Mg2VCr2O8 (Cmce)

The starting structure is that of Mg2CoV2O8 (Cmce), with V replaced by Cr, and Co replaced by V.

VASP relaxed the atoms and the lattice in PBE+U, with PBE PAW potentials (O, Mg, V_pv, Cr_pv), a 520 eV cutoff, Gaussian smearing of 0.05 eV, U = 3.25 eV on V d, U = 3.7 eV on Cr d and 4×4×3 k-points along the computed cell's own vectors. r2SCAN was run once at that geometry, with no U, from the same starting spins. Its potential for Cr has the 3p shell in the core. The spins are collinear and spin–orbit coupling is left out, so no moment has an orbital part. An atom's moment is the part within a sphere round it, so the atoms' moments needn't add up to the cell's. In a test, such moments on V to Ni lay typically 0.2 to 0.4 μB from measured ordered moments. In a test, a search of spin orders like the one below ended with antiparallel spins for three in four known antiferromagnets, and with parallel ones for seven in eight ferromagnets.

Computing times, on virtual CPUs of a shared server
Method | k-points | Work | Runs | Total CPU time
PBE+U (VASP) | 4×4×3 | 1 cell of 26 atoms, relaxed | 4 | 2.4 h
r2SCAN (VASP) | 4×4×3 | 1 cell of 26 atoms, fixed geometry | 1 | 54 min
A total includes any relaxation, mostly from another method's geometry, and further runs for band edges, spin states, other properties or references, whose cells and meshes can differ.

The PBE+U formation energy is against the pure elements, each relaxed by the same method but with no U on V or Cr. It includes the fitted corrections of Wang et al. (2021) that the Materials Project uses: −0.687 eV for each O, −1.700 eV for each V and −1.999 eV for each Cr. In a test on known compounds, such values lay typically 0.05 eV per atom from measured enthalpies, and over 0.18 in one case of ten. It doesn't show whether the crystal is stable against other compounds.

Net spin moment of the 26-atom cell: PBE+U gives 10.00 μB, r2SCAN gives 9.98 μB
Formation energy: PBE+U gives −2.376 eV/atom
Volume: PBE+U gives 11.21 Å³ per atom

In PBE+U the state given has parallel spins, and a gap at the computed k-points. Its spins started with sizes of 3 μB on V and 4 μB on Cr. The crystal was first relaxed from a start with parallel spins, and two other patterns of signs were then tried at that geometry. The first state is the one given. The nearest other had antiparallel spins that don't cancel, with a net moment of 6.00 μB for this cell, and lay 13 meV per atom of Cr or V above it. An order that wasn't tried may lie lower. The relaxation kept the symmetry of the atoms and their starting spins. Any distortions of under 0.02 Å were then averaged out.

The crystal is orthorhombic, Cmce (No. 64), with a = 5.918 Å, b = 11.799 Å, c = 8.351 Å. These and the sites are of the conventional cell, and the computed one has 26 atoms.

Element | Site | Position | Spin moment in PBE+U (μB) | Spin moment in r2SCAN (μB)
O | 16g | 0.2491, 0.3888, 0.0018 | −0.06 | −0.04
O | 8f | 0, 0.2455, 0.2319 | −0.04 | 0.00
O | 8f | 0, 0.4922, 0.2367 | −0.04 | −0.03
Mg | 8e | 1/4, 0.3607, 1/4 | 0.00 | 0.00
V | 4b | 0, 0, 1/2 | 1.15 | 1.20
Cr | 8f | 0, 0.1202, 0.1244 | 2.05 | 1.92